Relaxed structures: MoSi2

The crystal structure of MoSi2 was changed from P6222 to fluorite, MoSi2 type or AlB2 type. The composition was held, and the atoms and the lattice relaxed within each structure's symmetry.

MoSi2 (P6222), relaxed in SCAN (GPAW):
{"group": "P6_222", "cell": {"a": 4.583, "c": 6.562}, "sites": [["Mo", "3d", 0, 0.5, "1/6"], ["Si", "6j", 0.1637, 0.3274, 0.5]]}

MoSi2 (P6222), relaxed in WC (SIESTA):
{"group": "P6_222", "cell": {"a": 4.595, "c": 6.592}, "sites": [["Mo", "3d", 0, 0.5, "1/6"], ["Si", "6j", 0.164, 0.328, 0.5]]}

MoSi2 (Fm-3m), unstable to distortion according to a learned potential, relaxed in r2SCAN (VASP):
{"group": "Fm-3m", "cell": {"a": 5.83}, "sites": [["Mo", "4a", 0, 0, 0], ["Si", "8c", 0.25, 0.25, 0.25]]}

MoSi2 (Fm-3m), unstable to distortion according to a learned potential, relaxed in LDA (GPAW):
{"group": "Fm-3m", "cell": {"a": 5.772}, "sites": [["Mo", "4a", 0, 0, 0], ["Si", "8c", 0.25, 0.25, 0.25]]}

MoSi2 (Fm-3m), unstable to distortion according to a learned potential, relaxed in WC (SIESTA):
{"group": "Fm-3m", "cell": {"a": 5.831}, "sites": [["Mo", "4a", 0, 0, 0], ["Si", "8c", 0.25, 0.25, 0.25]]}

MoSi2 (I4/mmm), relaxed in r2SCAN (VASP):
{"group": "I4/mmm", "cell": {"a": 3.204, "c": 7.82}, "sites": [["Mo", "2a", 0, 0, 0], ["Si", "4e", 0, 0, 0.3354]]}

MoSi2 (I4/mmm), relaxed in SCAN (GPAW):
{"group": "I4/mmm", "cell": {"a": 3.194, "c": 7.843}, "sites": [["Mo", "2a", 0, 0, 0], ["Si", "4e", 0, 0, 0.3357]]}

MoSi2 (I4/mmm), relaxed in WC (SIESTA):
{"group": "I4/mmm", "cell": {"a": 3.205, "c": 7.856}, "sites": [["Mo", "2a", 0, 0, 0], ["Si", "4e", 0, 0, 0.335]]}
